Relaxed structures: MoAs

In MoAs, a fraction x of the As atoms was replaced by P. Every composition used one cell of 8 atoms with 4 of these sites, and the atoms and the lattice relaxed.

MoAs (Pnma), relaxed in WC (GPAW):
{"group": "Pnma", "cell": {"a": 5.987, "b": 3.344, "c": 6.39}, "sites": [["As", "4c", 0.1874, 0.25, 0.4323], ["Mo", "4c", 0.0133, 0.25, 0.8159]]}

MoAs (Pnma), relaxed in optPBE-vdW (VASP):
{"group": "Pnma", "cell": {"a": 6.125, "b": 3.41, "c": 6.425}, "sites": [["As", "4c", 0.1901, 0.25, 0.4302], ["Mo", "4c", 0.0145, 0.25, 0.8179]]}

MoAs (Pnma), relaxed in optB88-vdW (CP2K):
{"group": "Pnma", "cell": {"a": 6.164, "b": 3.424, "c": 6.414}, "sites": [["As", "4c", 0.1908, 0.25, 0.4293], ["Mo", "4c", 0.0151, 0.25, 0.8191]]}

Mo4As3P (Pm), relaxed in PBEsol (our DFT code):
{"group": "Pm", "cell": {"a": 5.892, "b": 3.296, "c": 6.36, "beta": 90.18}, "sites": [["As", "1a", 0.3146, 0, 0.0641], ["As", "1a", 0.8159, 0, 0.4329], ["As", "1b", 0.1894, 0.5, 0.5688], ["Mo", "1a", 0.4956, 0, 0.692], ["Mo", "1a", 0.9758, 0, 0.8176], ["Mo", "1b", 0.0067, 0.5, 0.1798], ["Mo", "1b", 0.5154, 0.5, 0.3103], ["P", "1b", 0.6867, 0.5, 0.9346]]}

Mo4As3P (Pm), relaxed in optPBE-vdW (VASP):
{"group": "Pm", "cell": {"a": 6.036, "b": 3.376, "c": 6.404, "beta": 90.24}, "sites": [["As", "1a", 0.3098, 0, 0.0669], ["As", "1a", 0.8121, 0, 0.43], ["As", "1b", 0.1937, 0.5, 0.5718], ["Mo", "1a", 0.4956, 0, 0.6913], ["Mo", "1a", 0.9738, 0, 0.8185], ["Mo", "1b", 0.0073, 0.5, 0.1781], ["Mo", "1b", 0.5161, 0.5, 0.3117], ["P", "1b", 0.6916, 0.5, 0.9317]]}

Mo4As3P (Pm), relaxed in HSEsol (our DFT code):
{"group": "Pm", "cell": {"a": 5.87, "b": 3.281, "c": 6.299, "beta": 90.19}, "sites": [["As", "1a", 0.3152, 0, 0.0652], ["As", "1a", 0.8167, 0, 0.432], ["As", "1b", 0.1885, 0.5, 0.5697], ["Mo", "1a", 0.4947, 0, 0.69], ["Mo", "1a", 0.9761, 0, 0.8189], ["Mo", "1b", 0.0074, 0.5, 0.1788], ["Mo", "1b", 0.5158, 0.5, 0.3119], ["P", "1b", 0.6856, 0.5, 0.9336]]}

Mo2AsP (Pmc21), relaxed in r2SCAN (our DFT code):
{"group": "Pmc2_1", "cell": {"a": 3.318, "b": 6.331, "c": 5.873}, "sites": [["As", "2a", 0, 0.317, 0.1855], ["Mo", "2a", 0, 0.0625, 0.5167], ["Mo", "2b", 0.5, 0.433, 0.4909], ["P", "2b", 0.5, 0.1789, 0.8069]]}

Mo2AsP (Pmc21), relaxed in PBEsol (our DFT code):
{"group": "Pmc2_1", "cell": {"a": 3.267, "b": 6.338, "c": 5.808}, "sites": [["As", "2a", 0, 0.3139, 0.1821], ["Mo", "2a", 0, 0.0618, 0.5159], ["Mo", "2b", 0.5, 0.4345, 0.4912], ["P", "2b", 0.5, 0.1818, 0.8108]]}

Mo2AsP (Pmc21), relaxed in WC (GPAW):
{"group": "Pmc2_1", "cell": {"a": 3.28, "b": 6.345, "c": 5.826}, "sites": [["As", "2a", 0, 0.3144, 0.1831], ["Mo", "2a", 0, 0.0617, 0.516], ["Mo", "2b", 0.5, 0.4344, 0.4913], ["P", "2b", 0.5, 0.1814, 0.8097]]}

Mo2AsP (Pmc21), relaxed in optPBE-vdW (VASP):
{"group": "Pmc2_1", "cell": {"a": 3.345, "b": 6.382, "c": 5.947}, "sites": [["As", "2a", 0, 0.3171, 0.187], ["Mo", "2a", 0, 0.062, 0.517], ["Mo", "2b", 0.5, 0.4327, 0.4911], ["P", "2b", 0.5, 0.1785, 0.8049]]}

Mo2AsP (Pmc21), relaxed in HSE06 (our DFT code):
{"group": "Pmc2_1", "cell": {"a": 3.276, "b": 6.297, "c": 5.835}, "sites": [["As", "2a", 0, 0.3155, 0.1823], ["Mo", "2a", 0, 0.0638, 0.5166], ["Mo", "2b", 0.5, 0.4333, 0.4902], ["P", "2b", 0.5, 0.1807, 0.8109]]}

Mo2AsP (Pmc21), relaxed in HSEsol (our DFT code):
{"group": "Pmc2_1", "cell": {"a": 3.252, "b": 6.272, "c": 5.79}, "sites": [["As", "2a", 0, 0.3149, 0.1813], ["Mo", "2a", 0, 0.0637, 0.5163], ["Mo", "2b", 0.5, 0.4335, 0.4902], ["P", "2b", 0.5, 0.1811, 0.8122]]}

Mo2AsP (Pmc21), relaxed in optB88-vdW (CP2K):
{"group": "Pmc2_1", "cell": {"a": 3.357, "b": 6.377, "c": 5.973}, "sites": [["As", "2a", 0, 0.318, 0.1882], ["Mo", "2a", 0, 0.062, 0.5173], ["Mo", "2b", 0.5, 0.4318, 0.4912], ["P", "2b", 0.5, 0.1773, 0.8032]]}

Mo4AsP3 (Pm), relaxed in PBEsol (our DFT code):
{"group": "Pm", "cell": {"a": 5.737, "b": 3.231, "c": 6.297, "beta": 90.16}, "sites": [["As", "1a", 0.6833, 0, 0.0645], ["Mo", "1a", 0.0173, 0, 0.8064], ["Mo", "1a", 0.5105, 0, 0.6843], ["Mo", "1b", 0.4809, 0.5, 0.3171], ["Mo", "1b", 0.9985, 0.5, 0.1933], ["P", "1a", 0.1817, 0, 0.4383], ["P", "1b", 0.3132, 0.5, 0.9324], ["P", "1b", 0.8147, 0.5, 0.5637]]}

Mo4AsP3 (Pm), relaxed in optPBE-vdW (VASP):
{"group": "Pm", "cell": {"a": 5.875, "b": 3.31, "c": 6.329, "beta": 90.2}, "sites": [["As", "1a", 0.6889, 0, 0.068], ["Mo", "1a", 0.0186, 0, 0.8064], ["Mo", "1a", 0.5113, 0, 0.6842], ["Mo", "1b", 0.4794, 0.5, 0.3177], ["Mo", "1b", 0.9988, 0.5, 0.1926], ["P", "1a", 0.1881, 0, 0.435], ["P", "1b", 0.3075, 0.5, 0.929], ["P", "1b", 0.8074, 0.5, 0.5673]]}

Mo4AsP3 (Pm), relaxed in HSEsol (our DFT code):
{"group": "Pm", "cell": {"a": 5.718, "b": 3.221, "c": 6.234, "beta": 90.19}, "sites": [["As", "1a", 0.6827, 0, 0.0659], ["Mo", "1a", 0.0177, 0, 0.8084], ["Mo", "1a", 0.5111, 0, 0.6828], ["Mo", "1b", 0.4804, 0.5, 0.318], ["Mo", "1b", 0.9976, 0.5, 0.1916], ["P", "1a", 0.1806, 0, 0.4373], ["P", "1b", 0.3143, 0.5, 0.9312], ["P", "1b", 0.8156, 0.5, 0.5648]]}

MoP (Pnma), relaxed in r2SCAN (our DFT code):
{"group": "Pnma", "cell": {"a": 5.725, "b": 3.251, "c": 6.243}, "sites": [["Mo", "4c", 0.0128, 0.25, 0.8114], ["P", "4c", 0.1866, 0.25, 0.4335]]}

MoP (Pnma), relaxed in optPBE-vdW (VASP):
{"group": "Pnma", "cell": {"a": 5.794, "b": 3.277, "c": 6.281}, "sites": [["Mo", "4c", 0.0131, 0.25, 0.8108], ["P", "4c", 0.189, 0.25, 0.4331]]}

MoP (Pnma), relaxed in HSE06 (our DFT code):
{"group": "Pnma", "cell": {"a": 5.682, "b": 3.213, "c": 6.214}, "sites": [["Mo", "4c", 0.0129, 0.25, 0.8122], ["P", "4c", 0.1829, 0.25, 0.4347]]}

MoP (Pnma), relaxed in HSEsol (our DFT code):
{"group": "Pnma", "cell": {"a": 5.645, "b": 3.19, "c": 6.192}, "sites": [["Mo", "4c", 0.0128, 0.25, 0.8122], ["P", "4c", 0.1816, 0.25, 0.4353]]}

MoP (Pnma), relaxed in optB88-vdW (CP2K):
{"group": "Pnma", "cell": {"a": 5.818, "b": 3.286, "c": 6.27}, "sites": [["Mo", "4c", 0.0132, 0.25, 0.8108], ["P", "4c", 0.1906, 0.25, 0.4322]]}
